HgAsAlSeTe3 (P1)

This crystal was modelled from ZnInAlSeTe3 (P1) by replacing In by Tl, then replacing Zn by Hg, then replacing Tl by As.

Structure relaxed by HSE06 in our DFT code. Relaxed separately: r2SCAN (our DFT code) and the machine-learned potential PET-OMAD-S.

Computing times, on virtual CPUs of a shared AMD EPYC server
Method | k-points | One run
HSE06 (our DFT code) | 4×4×3 | 1.7 min on 2 CPUs
r2SCAN (our DFT code) | 5×5×4 | 2.4 min on 1 CPU
LAK (VASP) | 5×5×4 | not given
mBEEF (VASP) | 5×5×4 | not given
HSEsol (our DFT code) | 3×3×2 | 92 s on 1 CPU
PET-OMAD-S | n/a | under 1 s on 1 CPU
One run is the wall time to compute the 7-atom cell from scratch, at fixed geometry with those k-points, plus any analysis of its bands, orbitals and charges, which differs between methods. Semilocal runs correct the energies, forces and stresses of HSE06 (our DFT code) and HSEsol (our DFT code) for a coarse k-mesh, and a single run's time leaves them out.

Spin-orbit coupling is left out of the properties listed below, though the crystal holds Hg and Te.

data_HgAsAlSeTe3
_symmetry_space_group_name_H-M 'P1'
_symmetry_Int_Tables_number 1
_cell_length_a 5.686
_cell_length_b 6.411
_cell_length_c 7.084
_cell_angle_alpha 71.22
_cell_angle_beta 69.57
_cell_angle_gamma 87.46
loop_
_atom_site_label
_atom_site_fract_x
_atom_site_fract_y
_atom_site_fract_z
Al1 0.4657 0.5199 0.0031
Hg1 0.0137 0.9876 0.9987
Se1 0.3465 0.8022 0.7646
As1 0.711 0.2725 0.4863
Te1 0.8747 0.394 0.7447
Te2 0.1579 0.1622 0.2728
Te3 0.5986 0.6589 0.2679

At 0 K, HSE06 finds no imaginary vibration at the zone centre, though PET-OMAD-S finds a vibration that is very soft or unstable.

Band gap (eV): HSE06 gives 1.57, r2SCAN gives 1.08
Formation energy (eV/atom): HSE06 gives −0.266, r2SCAN gives −0.245, PET-OMAD-S gives −0.151
Volume per atom (Å³): HSE06 gives 32.63, r2SCAN gives 32.37, PET-OMAD-S gives 29.92
Bulk modulus (GPa): PET-OMAD-S gives 23
Shear modulus (GPa): PET-OMAD-S gives 9
Debye temperature from elasticity (K): PET-OMAD-S gives 133

In HSE06 the gap is indirect. PBEsol in our DFT code disagrees on the band gap, giving 0.50 eV. Local-orbital rev-vdW-DF2 in the program CP2K disagrees on the band gap, giving 0.67 eV.